Relaxed structures: Cu2CdSiSe4

A uniaxial stress strained Cu2CdSiSe4 along [001]. Positive strain is tensile. The atoms and the rest of the lattice relaxed, so that the only stress is the imposed one.

Cu2CdSiSe4 (I-4), +0.5% uniaxial strain along [001], relaxed in PBEsol (VASP):
{"group": "I-4", "cell": {"a": 5.596, "c": 11.298}, "sites": [["Cd", "2c", 0, 0.5, 0.25], ["Cu", "2a", 0, 0, 0], ["Cu", "2d", 0, 0.5, 0.75], ["Se", "8g", 0.2238, 0.2611, 0.615], ["Si", "2b", 0, 0, 0.5]]}

Cu2CdSiSe4 (I-4), +1% uniaxial strain along [001], relaxed in PBEsol (VASP):
{"group": "I-4", "cell": {"a": 5.585, "c": 11.354}, "sites": [["Cd", "2c", 0, 0.5, 0.25], ["Cu", "2a", 0, 0, 0], ["Cu", "2d", 0, 0.5, 0.75], ["Se", "8g", 0.2239, 0.2612, 0.615], ["Si", "2b", 0, 0, 0.5]]}

Cu2CdSiSe4 (I-4), +1.5% uniaxial strain along [001], relaxed in PBEsol (VASP):
{"group": "I-4", "cell": {"a": 5.574, "c": 11.411}, "sites": [["Cd", "2c", 0, 0.5, 0.25], ["Cu", "2a", 0, 0, 0], ["Cu", "2d", 0, 0.5, 0.75], ["Se", "8g", 0.2239, 0.2613, 0.6149], ["Si", "2b", 0, 0, 0.5]]}

Cu2CdSiSe4 (I-4), +1.5% uniaxial strain along [001], other dimensions held, relaxed in PBEsol (VASP):
{"group": "I-4", "cell": {"a": 5.607, "c": 11.411}, "sites": [["Cd", "2c", 0, 0.5, 0.25], ["Cu", "2a", 0, 0, 0], ["Cu", "2d", 0, 0.5, 0.75], ["Se", "8g", 0.2237, 0.2608, 0.6149], ["Si", "2b", 0, 0, 0.5]]}
